Relaxed structures: InAl3AsSb3

In InAl3AsSb3, every Al atom was replaced by B or Ga. Each began in the structure of InAl3AsSb3, and the atoms and the lattice relaxed within its symmetry.

InAl3AsSb3 (Pmm2), relaxed in r2SCAN (VASP):
{"group": "Pmm2", "cell": {"a": 4.347, "b": 4.347, "c": 12.291}, "sites": [["Al", "1a", 0, 0, 0.5213], ["Al", "1a", 0, 0, 0.9878], ["Al", "1d", 0.5, 0.5, 0.7358], ["As", "1c", 0.5, 0, 0.6286], ["In", "1d", 0.5, 0.5, 0.2551], ["Sb", "1b", 0, 0.5, 0.397], ["Sb", "1b", 0, 0.5, 0.8616], ["Sb", "1c", 0.5, 0, 0.1127]]}

InB3AsSb3 (Pmm2), unstable to distortion according to a learned potential, relaxed in PBEsol (VASP):
{"group": "Pmm2", "cell": {"a": 3.459, "b": 3.503, "c": 14.029}, "sites": [["As", "1c", 0.5, 0, 0.6529], ["B", "1a", 0, 0, 0.5692], ["B", "1a", 0, 0, 0.9312], ["B", "1d", 0.5, 0.5, 0.7344], ["In", "1d", 0.5, 0.5, 0.2724], ["Sb", "1b", 0, 0.5, 0.4701], ["Sb", "1b", 0, 0.5, 0.8355], ["Sb", "1c", 0.5, 0, 0.0343]]}

InGa3AsSb3 (Pmm2), relaxed in r2SCAN (VASP):
{"group": "Pmm2", "cell": {"a": 4.33, "b": 4.331, "c": 12.282}, "sites": [["As", "1c", 0.5, 0, 0.6294], ["Ga", "1a", 0, 0, 0.5208], ["Ga", "1a", 0, 0, 0.9871], ["Ga", "1d", 0.5, 0.5, 0.7377], ["In", "1d", 0.5, 0.5, 0.2544], ["Sb", "1b", 0, 0.5, 0.397], ["Sb", "1b", 0, 0.5, 0.8623], ["Sb", "1c", 0.5, 0, 0.1113]]}

InGa3AsSb3 (Pmm2), relaxed in PBEsol (VASP):
{"group": "Pmm2", "cell": {"a": 4.314, "b": 4.324, "c": 12.234}, "sites": [["As", "1b", 0, 0.5, 0.3709], ["Ga", "1a", 0, 0, 0.0127], ["Ga", "1a", 0, 0, 0.4789], ["Ga", "1d", 0.5, 0.5, 0.2624], ["In", "1d", 0.5, 0.5, 0.7453], ["Sb", "1b", 0, 0.5, 0.8887], ["Sb", "1c", 0.5, 0, 0.1379], ["Sb", "1c", 0.5, 0, 0.6033]]}

InGa3AsSb3 (Pmm2), held on the lattice of InAl3AsSb3, relaxed in r2SCAN (VASP):
{"group": "Pmm2", "cell": {"a": 4.347, "b": 4.347, "c": 12.291}, "sites": [["As", "1c", 0.5, 0, 0.6293], ["Ga", "1a", 0, 0, 0.5207], ["Ga", "1a", 0, 0, 0.9872], ["Ga", "1d", 0.5, 0.5, 0.7377], ["In", "1d", 0.5, 0.5, 0.2544], ["Sb", "1b", 0, 0.5, 0.3969], ["Sb", "1b", 0, 0.5, 0.8623], ["Sb", "1c", 0.5, 0, 0.1114]]}

InGa3AsSb3 (Pmm2), held on the lattice of InAl3AsSb3, relaxed in PBEsol (VASP):
{"group": "Pmm2", "cell": {"a": 4.341, "b": 4.341, "c": 12.231}, "sites": [["As", "1c", 0.5, 0, 0.6292], ["Ga", "1a", 0, 0, 0.521], ["Ga", "1a", 0, 0, 0.9872], ["Ga", "1d", 0.5, 0.5, 0.7375], ["In", "1d", 0.5, 0.5, 0.2545], ["Sb", "1b", 0, 0.5, 0.3968], ["Sb", "1b", 0, 0.5, 0.8623], ["Sb", "1c", 0.5, 0, 0.1115]]}
